Crystal record: La4SeS3Cl4 (Pm)

La4SeS3Cl4 was modelled from LaSeCl (Pnma) by replacing 75% of the Se by S in an ordered pattern.

Method
The geometry is from r2SCAN (our DFT code, 500 eV cutoff) under symmetry constraints. Single-point runs followed with G0W0@HSE06 (VASP). Values from PBEsol (our DFT code) follow a separate relaxation.

Computing times, on virtual CPUs of a shared AMD EPYC server
Method | k-points | One run
r2SCAN (our DFT code) | 3×6×3 | 98 s on 1 CPU
PBEsol (our DFT code) | 3×6×3 | 52 s on 1 CPU
HISS+SOC (our DFT code) | 2×4×2 | 4.5 min on 8 CPUs
HSE06 (our DFT code) | 2×4×2 | 2.8 min on 1 CPU
G0W0@HSE06 (VASP) | 2×3×1 | not given
evGW0@PBEsol (VASP) | 2×3×1 | not given
One run is the wall time to compute the 12-atom cell from scratch, at fixed geometry with those k-points, plus any analysis of its bands, orbitals and charges, which differs between methods. Semilocal runs correct the energies, forces and stresses of HISS+SOC (our DFT code) and HSE06 (our DFT code) for a coarse k-mesh, and a single run's time leaves them out.

The G0W0@HSE06 gap is rough, as its basis and k-mesh aren't fully converged. The formation energy's elemental references include the S8 molecule.

Structure
The crystal is monoclinic (Pm). Its primitive cell in fractional coordinates:
a, b, c = 7.501, 4.315, 9.044 Å; α, β, γ = 90°, 90.18°, 90°
Cl 0.6336 0.25 0.936
Cl 0.3677 0.75 0.0608
Cl 0.8637 0.75 0.4393
Cl 0.133 0.25 0.562
S 0.5382 0.25 0.3303
S 0.4632 0.75 0.6689
S 0.9628 0.75 0.8314
Se 0.0419 0.25 0.1739
La 0.7276 0.25 0.6258
La 0.2758 0.75 0.3756
La 0.7638 0.75 0.1267
La 0.2289 0.25 0.8691

Stability
At 0 K, r2SCAN finds no imaginary vibration at the zone centre. Its r2SCAN energy of mixing from LaSeCl and LaSCl in the Pnma structure is +3 meV/atom.

Properties
Band gap (eV): r2SCAN gives 2.01, G0W0@HSE06 gives 3.01, PBEsol gives 1.41
Formation energy (eV/atom): r2SCAN gives −2.605, PBEsol gives −2.315
Volume per atom (Å³): r2SCAN gives 24.40, PBEsol gives 23.22
Mean static permittivity: r2SCAN gives 20.3, PBEsol gives 19.7

In r2SCAN the gap is direct; the valence edge is mainly S p and Se p; the conduction edge is mainly La d. The self-consistent evGW0@PBEsol in the program VASP gives a band gap of 3.22 eV.